KPt2P2 (I4/mmm)

This crystal was built from KRh2P2 (I4/mmm) by replacing Rh by Pt.

Structure relaxed by r2SCAN in a DFT program. Relaxed separately: the hybrid HSE06.

Computing times, on virtual CPUs of a shared AMD EPYC server
Method | k-points | One run
r2SCAN | 9×9×9 | 41 s on 1 CPU
r2SCAN+SOC | 9×9×9 | 56 s on 1 CPU
HSE06 | 7×7×7 | 29 s on 4 CPUs
HISS | 7×7×7 | 30 s on 4 CPUs
One run is the wall time to compute the 5-atom cell from scratch, at fixed geometry with those k-points, plus any analysis of its bands, orbitals and charges, which differs between methods.

A machine-learned potential finds that this structure, once disturbed, distorts and gains at least 64 meV per atom. The formation energy's elemental references include orthorhombic P. The plasma energy is the unscreened one, from the bands' slopes on the Fermi surface, which was sampled on a fine grid of its own, and not on the k-mesh. It is not the plasmon's energy, which is shifted by transitions between bands. Among metals that have been measured, Drude fits to optical data mostly come within 10% of such values for simple and noble metals. They are up to about 40% lower for transition metals and their compounds, and lower still for strongly correlated ones. The mean over directions is a root mean square, and can be far from the value in any one direction: here the values in the basal plane and along c differ by a factor of up to 6.1. In so anisotropic a metal, the value for the direction that conducts least is rough, and can be off twofold or more. Spin-orbit coupling can matter with Pt: in tests on metals with 5d elements, it lowered the plasma energy by 5% typically and 17% at most. The product ρλ of resistivity and mean free path follows from the Fermi surface alone, which was sampled on a fine grid of its own, and not on the k-mesh. It assumes one mean free path λ for all electrons, and gives neither ρ nor λ by itself. The smaller it is, the less resistivity a thin film's or wire's surfaces add. As a guide to real films it is rough: among metals that have been measured, fits to resistivity against thickness match it for some, and are larger for most, at times tenfold. The mean over directions is a harmonic one, and can be far from the value in any one direction: here the values in the basal plane and along c differ more than tenfold. Spin-orbit coupling can matter with Pt: in tests on W and Pt, it raised ρλ by 10 to 25%. HSE06 tends to make a metal's bands too wide and its moments too large, so a GGA is often nearer to measurement.

Tetragonal, I4/mmm (No. 139), with a = 4.232 Å, c = 12.221 Å
P 4e (0, 0, 0.3407)
K 2a (0, 0, 0)
Pt 4d (0, 1/2, 1/4)

Property | r2SCAN | HSE06
Formation energy (eV/atom) | −0.542 | −0.527
Volume per atom (Å³) | 21.89 | 22.33
Drude plasma energy (mean over directions), in eV | 5.38 | n/a
Resistivity times mean free path, ρλ (mean over directions), in 10⁻¹⁶ Ω m² | 13.4 | n/a

It has no band gap in r2SCAN, and the states at the Fermi level are mainly P p and Pt d. It has none in HSE06 or HISS either.

At 0 K, PBEsol in a DFT program finds it unstable, with imaginary vibration at the zone centre (down to 50i cm⁻¹).